Relaxed structures: Ga4AlP3As2

In Ga4AlP3As2, every Ga atom was replaced by B or In. Each began in the structure of Ga4AlP3As2, and the atoms and the lattice relaxed within its symmetry.

Ga4AlP3As2 (Imm2), relaxed in r2SCAN (VASP):
{"group": "Imm2", "cell": {"a": 3.921, "b": 19.594, "c": 5.536}, "sites": [["Al", "2a", 0, 0, 0.9934], ["As", "4d", 0, 0.3014, 0.2505], ["Ga", "4d", 0, 0.1967, 0.0099], ["Ga", "4d", 0, 0.403, 0.9935], ["P", "2b", 0, 0.5, 0.2494], ["P", "4d", 0, 0.0971, 0.2498]]}

Ga4AlP3As2 (Imm2), relaxed in PBEsol (VASP):
{"group": "Imm2", "cell": {"a": 3.916, "b": 19.565, "c": 5.527}, "sites": [["Al", "2a", 0, 0, 0.007], ["As", "4d", 0, 0.3014, 0.7494], ["Ga", "4d", 0, 0.1966, 0.9897], ["Ga", "4d", 0, 0.403, 0.0069], ["P", "2b", 0, 0.5, 0.7517], ["P", "4d", 0, 0.0971, 0.7497]]}

Ga4AlP3As2 (Imm2), relaxed in MS0 (VASP):
{"group": "Imm2", "cell": {"a": 3.919, "b": 19.64, "c": 5.554}, "sites": [["Al", "2a", 0, 0, 0.0062], ["As", "4d", 0, 0.3024, 0.7479], ["Ga", "4d", 0, 0.1989, 0.9884], ["Ga", "4d", 0, 0.4038, 0.0082], ["P", "2b", 0, 0.5, 0.7507], ["P", "4d", 0, 0.0977, 0.7521]]}

B4AlP3As2 (Imm2), relaxed in PBEsol (VASP):
{"group": "Imm2", "cell": {"a": 3.373, "b": 17.058, "c": 4.858}, "sites": [["Al", "2a", 0, 0, 0.0086], ["As", "4d", 0, 0.3018, 0.7336], ["B", "4d", 0, 0.2018, 0.9816], ["B", "4d", 0, 0.3969, 0.0105], ["P", "2b", 0, 0.5, 0.8227], ["P", "4d", 0, 0.1119, 0.7336]]}

B4AlP3As2 (Imm2), relaxed in MS0 (VASP):
{"group": "Imm2", "cell": {"a": 3.384, "b": 17.083, "c": 4.868}, "sites": [["Al", "2a", 0, 0, 0.0105], ["As", "4d", 0, 0.3018, 0.7333], ["B", "4d", 0, 0.2014, 0.9806], ["B", "4d", 0, 0.3971, 0.011], ["P", "2b", 0, 0.5, 0.8201], ["P", "4d", 0, 0.1113, 0.7348]]}

In4AlP3As2 (Imm2), relaxed in MS0 (VASP):
{"group": "Imm2", "cell": {"a": 4.166, "b": 20.912, "c": 5.891}, "sites": [["Al", "2a", 0, 0, 0.9982], ["As", "4d", 0, 0.3015, 0.2417], ["In", "4d", 0, 0.1946, 0.0076], ["In", "4d", 0, 0.4064, 0.9955], ["P", "2b", 0, 0.5, 0.2808], ["P", "4d", 0, 0.091, 0.2407]]}

In4AlP3As2 (Imm2), held on the lattice of Ga4AlP3As2, relaxed in r2SCAN (VASP):
{"group": "Imm2", "cell": {"a": 3.921, "b": 19.594, "c": 5.536}, "sites": [["Al", "2a", 0, 0, 0.0097], ["As", "4d", 0, 0.3009, 0.7609], ["In", "4d", 0, 0.1926, 0.9894], ["In", "4d", 0, 0.4067, 0.0047], ["P", "2b", 0, 0.5, 0.7157], ["P", "4d", 0, 0.0892, 0.7573]]}

In4AlP3As2 (Imm2), held on the lattice of Ga4AlP3As2, relaxed in PBEsol (VASP):
{"group": "Imm2", "cell": {"a": 3.916, "b": 19.566, "c": 5.527}, "sites": [["Al", "2a", 0, 0, 0.9888], ["As", "4d", 0, 0.3006, 0.239], ["In", "4d", 0, 0.192, 0.0108], ["In", "4d", 0, 0.4065, 0.9954], ["P", "2b", 0, 0.5, 0.2832], ["P", "4d", 0, 0.0889, 0.2438]]}

In4AlP3As2 (Imm2), held on the lattice of Ga4AlP3As2, relaxed in MS0 (VASP):
{"group": "Imm2", "cell": {"a": 3.92, "b": 19.635, "c": 5.553}, "sites": [["Al", "2a", 0, 0, 0.9912], ["As", "4d", 0, 0.3006, 0.2391], ["In", "4d", 0, 0.1927, 0.01], ["In", "4d", 0, 0.4063, 0.9961], ["P", "2b", 0, 0.5, 0.2835], ["P", "4d", 0, 0.0893, 0.2425]]}
